Cubic YPdIn from first principles

YPdIn was built from YPdBi (F-43m) by replacing Bi by In.

How was it computed?
VASP relaxed the cell in PBE, with PBE PAW potentials (Y_sv, Pd, In_d), a 500 eV cutoff, Gaussian smearing of 0.1 eV. A copy was also relaxed with the machine-learned potential PET-MAD-S 1.6, r2SCAN (VASP) and LDA (GPAW).

Computing times, on virtual CPUs of a shared server
Method | k-points | One run
PBE (VASP) | 9×9×9 | not given
LDA (GPAW) | 9×9×9 | 53 s on 2 CPUs
r2SCAN (VASP) | 9×9×9 | not given
PET-MAD-S 1.6 | n/a | under 1 s on 1 CPU
One run is the wall time to compute the 3-atom cell from scratch, at fixed geometry with those k-points, plus any analysis of its bands, orbitals and charges, which differs between methods.

The density of states is a broadened average over interpolated bands, and can be 20% or more from the value at the Fermi level itself. PBE: This metal's shear constants change too much with the k-mesh or smearing to give. The Fermi velocity is from interpolated bands, which at times puts it 10 to 20% too low.

Where are the atoms?
The crystal is cubic (F-43m). Its primitive cell in JSON:
{"lattice_angstrom": [[0.0, 3.3431, 3.3431], [3.3431, 0.0, 3.3431], [3.3431, 3.3431, 0.0]], "species": ["Y", "Pd", "In"], "fractional": [[0.5, 0.5, 0.5], [0.75, 0.75, 0.75], [0.0, 0.0, 0.0]]}

What is known of its stability?
At 0 K, PBE finds no imaginary vibration at the zone centre.

What does the calculation predict?
Property | PBE | PET-MAD-S 1.6 | r2SCAN | LDA
Formation energy (eV/atom) | −0.655 | −0.756 | n/a | −0.701
Volume per atom (Å³) | 24.91 | 24.52 | 24.49 | 22.92
Bulk modulus (GPa) | 73 | 76 | 81 | n/a
Density of states at E_F (states/eV per atom) | 1.44 | n/a | 1.38 | 1.45
Highest phonon at Γ (cm⁻¹) | 148 | 158 | 154 | n/a
Mean Fermi velocity (10⁵ m/s) | 2.7 | n/a | 2.8 | 2.5

It has no band gap in PBE.